Relaxed structures: BaMnGa2Ge

In BaMnGa2Ge, one Ga atom in 12 was replaced by Cd or In. All runs used one cell of 30 atoms, in which the atoms and the lattice relaxed.

BaMnGa2Ge (P2/m), relaxed in r2SCAN+SOC:
{"group": "P2/m", "cell": {"a": 4.636, "b": 4.738, "c": 4.737, "beta": 90.01}, "sites": [["Ba", "1a", 0, 0, 0], ["Ga", "1e", 0.5, 0.5, 0], ["Ga", "1g", 0.5, 0, 0.5], ["Ge", "1f", 0, 0.5, 0.5], ["Mn", "1h", 0.5, 0.5, 0.5]]}

Cd substituting for Ga in BaMnGa2Ge (P2/m), 1 in 12, relaxed in r2SCAN:
{"group": "C2/m", "cell": {"a": 13.351, "b": 9.482, "c": 10.444, "beta": 106.56}, "sites": [["Ba", "4f", 0.25, 0.25, 0.5], ["Ba", "8j", 0.0838, 0.2523, 0.8316], ["Cd", "2a", 0, 0, 0], ["Ga", "2b", 0, 0.5, 0], ["Ga", "4h", 0, 0.25, 0.5], ["Ga", "4i", 0.1627, 0.5, 0.6611], ["Ga", "4i", 0.1667, 0, 0.6667], ["Ga", "8j", 0.1672, 0.249, 0.1672], ["Ge", "4i", 0.0838, 0.5, 0.3341], ["Ge", "4i", 0.0852, 0, 0.3334], ["Ge", "4i", 0.2496, 0.5, 0.9986], ["Mn", "2c", 0, 0, 0.5], ["Mn", "2d", 0, 0.5, 0.5], ["Mn", "4i", 0.1665, 0.5, 0.1671], ["Mn", "4i", 0.1784, 0, 0.1779]]}

Cd substituting for Ga in BaMnGa2Ge (P2/m), 1 in 12, relaxed in PBEsol:
{"group": "C2/m", "cell": {"a": 13.231, "b": 9.4, "c": 10.351, "beta": 106.56}, "sites": [["Ba", "4f", 0.25, 0.25, 0.5], ["Ba", "8j", 0.0839, 0.2526, 0.8314], ["Cd", "2a", 0, 0, 0], ["Ga", "2b", 0, 0.5, 0], ["Ga", "4h", 0, 0.25, 0.5], ["Ga", "4i", 0.1629, 0.5, 0.6611], ["Ga", "4i", 0.1667, 0, 0.6668], ["Ga", "8j", 0.167, 0.2491, 0.1672], ["Ge", "4i", 0.0839, 0.5, 0.3342], ["Ge", "4i", 0.085, 0, 0.3334], ["Ge", "4i", 0.2497, 0.5, 0.999], ["Mn", "2c", 0, 0, 0.5], ["Mn", "2d", 0, 0.5, 0.5], ["Mn", "4i", 0.1665, 0.5, 0.1671], ["Mn", "4i", 0.1779, 0, 0.1773]]}

Cd substituting for Ga in BaMnGa2Ge (P2/m), 1 in 12, relaxed in r2SCAN+SOC:
{"group": "C2/m", "cell": {"a": 13.349, "b": 9.482, "c": 10.442, "beta": 106.56}, "sites": [["Ba", "4f", 0.25, 0.25, 0.5], ["Ba", "8j", 0.0838, 0.2523, 0.8316], ["Cd", "2a", 0, 0, 0], ["Ga", "2b", 0, 0.5, 0], ["Ga", "4h", 0, 0.25, 0.5], ["Ga", "4i", 0.1627, 0.5, 0.6612], ["Ga", "4i", 0.1667, 0, 0.6667], ["Ga", "8j", 0.1672, 0.2489, 0.1672], ["Ge", "4i", 0.0838, 0.5, 0.334], ["Ge", "4i", 0.0852, 0, 0.3334], ["Ge", "4i", 0.2496, 0.5, 0.9986], ["Mn", "2c", 0, 0, 0.5], ["Mn", "2d", 0, 0.5, 0.5], ["Mn", "4i", 0.1666, 0.5, 0.1671], ["Mn", "4i", 0.1784, 0, 0.1779]]}

Cd substituting for Ga in BaMnGa2Ge (P2/m), 1 in 12, relaxed in HSE06:
{"group": "C2/m", "cell": {"a": 13.268, "b": 9.438, "c": 10.373, "beta": 106.43}, "sites": [["Ba", "4f", 0.25, 0.25, 0.5], ["Ba", "8j", 0.0838, 0.2524, 0.8315], ["Cd", "2a", 0, 0, 0], ["Ga", "2b", 0, 0.5, 0], ["Ga", "4h", 0, 0.25, 0.5], ["Ga", "4i", 0.1628, 0.5, 0.6611], ["Ga", "4i", 0.1666, 0, 0.6668], ["Ga", "8j", 0.1673, 0.249, 0.1674], ["Ge", "4i", 0.0838, 0.5, 0.3341], ["Ge", "4i", 0.0855, 0, 0.3336], ["Ge", "4i", 0.2493, 0.5, 0.9983], ["Mn", "2c", 0, 0, 0.5], ["Mn", "2d", 0, 0.5, 0.5], ["Mn", "4i", 0.1665, 0.5, 0.1672], ["Mn", "4i", 0.1783, 0, 0.1779]]}

In substituting for Ga in BaMnGa2Ge (P2/m), 1 in 12, relaxed in r2SCAN:
{"group": "C2/m", "cell": {"a": 13.338, "b": 9.492, "c": 10.445, "beta": 106.84}, "sites": [["Ba", "4f", 0.25, 0.25, 0.5], ["Ba", "8j", 0.0846, 0.2544, 0.8311], ["Ga", "2b", 0, 0.5, 0], ["Ga", "4h", 0, 0.2499, 0.5], ["Ga", "4i", 0.1643, 0.5, 0.6615], ["Ga", "4i", 0.1662, 0, 0.6675], ["Ga", "8j", 0.1666, 0.25, 0.1672], ["Ge", "4i", 0.0839, 0, 0.3336], ["Ge", "4i", 0.0841, 0.5, 0.3344], ["Ge", "4i", 0.2497, 0, 0.9993], ["In", "2a", 0, 0, 0], ["Mn", "2c", 0, 0, 0.5], ["Mn", "2d", 0, 0.5, 0.5], ["Mn", "4i", 0.1664, 0.5, 0.1674], ["Mn", "4i", 0.1751, 0, 0.1747]]}

In substituting for Ga in BaMnGa2Ge (P2/m), 1 in 12, relaxed in PBEsol:
{"group": "C2/m", "cell": {"a": 13.216, "b": 9.409, "c": 10.35, "beta": 106.81}, "sites": [["Ba", "4f", 0.25, 0.25, 0.5], ["Ba", "8j", 0.0845, 0.2544, 0.8309], ["Ga", "2b", 0, 0.5, 0], ["Ga", "4h", 0, 0.25, 0.5], ["Ga", "4i", 0.1643, 0.5, 0.6615], ["Ga", "4i", 0.1662, 0, 0.6675], ["Ga", "8j", 0.1668, 0.25, 0.1674], ["Ge", "4i", 0.0841, 0.5, 0.3344], ["Ge", "4i", 0.0843, 0, 0.334], ["Ge", "4i", 0.2499, 0.5, 0.0003], ["In", "2a", 0, 0, 0], ["Mn", "2c", 0, 0, 0.5], ["Mn", "2d", 0, 0.5, 0.5], ["Mn", "4i", 0.1664, 0.5, 0.1672], ["Mn", "4i", 0.1748, 0, 0.1744]]}

In substituting for Ga in BaMnGa2Ge (P2/m), 1 in 12, relaxed in r2SCAN+SOC:
{"group": "C2/m", "cell": {"a": 13.335, "b": 9.491, "c": 10.445, "beta": 106.84}, "sites": [["Ba", "4f", 0.25, 0.25, 0.5], ["Ba", "8j", 0.0846, 0.2544, 0.8311], ["Ga", "2b", 0, 0.5, 0], ["Ga", "4h", 0, 0.2499, 0.5], ["Ga", "4i", 0.1643, 0.5, 0.6614], ["Ga", "4i", 0.1662, 0, 0.6675], ["Ga", "8j", 0.1666, 0.25, 0.1672], ["Ge", "4i", 0.084, 0, 0.3337], ["Ge", "4i", 0.0841, 0.5, 0.3344], ["Ge", "4i", 0.2497, 0, 0.9993], ["In", "2a", 0, 0, 0], ["Mn", "2c", 0, 0, 0.5], ["Mn", "2d", 0, 0.5, 0.5], ["Mn", "4i", 0.1664, 0.5, 0.1674], ["Mn", "4i", 0.175, 0, 0.1747]]}

In substituting for Ga in BaMnGa2Ge (P2/m), 1 in 12, relaxed in HSE06:
{"group": "C2/m", "cell": {"a": 13.25, "b": 9.447, "c": 10.364, "beta": 106.68}, "sites": [["Ba", "4f", 0.25, 0.25, 0.5], ["Ba", "8j", 0.0844, 0.2541, 0.8311], ["Ga", "2b", 0, 0.5, 0], ["Ga", "4h", 0, 0.2499, 0.5], ["Ga", "4i", 0.1643, 0.5, 0.6618], ["Ga", "4i", 0.1662, 0, 0.6675], ["Ga", "8j", 0.1667, 0.2501, 0.1673], ["Ge", "4i", 0.0839, 0.5, 0.3342], ["Ge", "4i", 0.0844, 0, 0.3342], ["Ge", "4i", 0.2496, 0.5, 0], ["In", "2a", 0, 0, 0], ["Mn", "2c", 0, 0, 0.5], ["Mn", "2d", 0, 0.5, 0.5], ["Mn", "4i", 0.1665, 0.5, 0.1674], ["Mn", "4i", 0.1746, 0, 0.1744]]}
